Trigonal Pt4SSe5Te2 from first principles

The starting structure is that of PtSe2 (P-3m1), with 1/4 of the Se replaced by Te and 1/8 of the Se replaced by S in one ordered arrangement.

The geometry is from PBE+D3(BJ) (VASP, 450 eV cutoff) under symmetry constraints.

Computing times, on virtual CPUs of a shared server
Method | k-points | One run
PBE+D3(BJ) (VASP) | 10×10×2 | 3.6 min on 2 CPUs
r2SCAN (VASP) | 10×10×2 | 11 min on 2 CPUs
One run is the wall time to compute the 12-atom cell from scratch, at fixed geometry with those k-points, plus any analysis of its bands, orbitals and charges, which differs between methods.

The density of states is a broadened average over interpolated bands, and can be 20% or more from the value at the Fermi level itself. The formation energy's elemental references include the S8 molecule.

The crystal is trigonal (P3m1). Its primitive cell in POSCAR format:
Pt4SSe5Te2
1.0
3.8262 0 0
-1.9131 3.3136 0
0 0 19.2542
S Se Te Pt
1 5 2 4
Direct
0.3333 0.6667 0.5567
0.6667 0.3333 0.1897
0.3333 0.6667 0.0754
0.6667 0.3333 0.4343
0.3333 0.6667 0.3196
0.3333 0.6667 0.8128
0.6667 0.3333 0.6707
0.6667 0.3333 0.9338
0 0 0.008
0 0 0.2546
0 0 0.4989
0 0 0.7456

Formation energy (eV/atom): PBE+D3(BJ) gives −0.375
Volume per atom (Å³): PBE+D3(BJ) gives 20.34
Density of states within 0.4 eV of E_F (states/eV per atom): PBE+D3(BJ) gives 0.30

It has no band gap in PBE+D3(BJ), and the states at the Fermi level are mainly Pt d and Se p.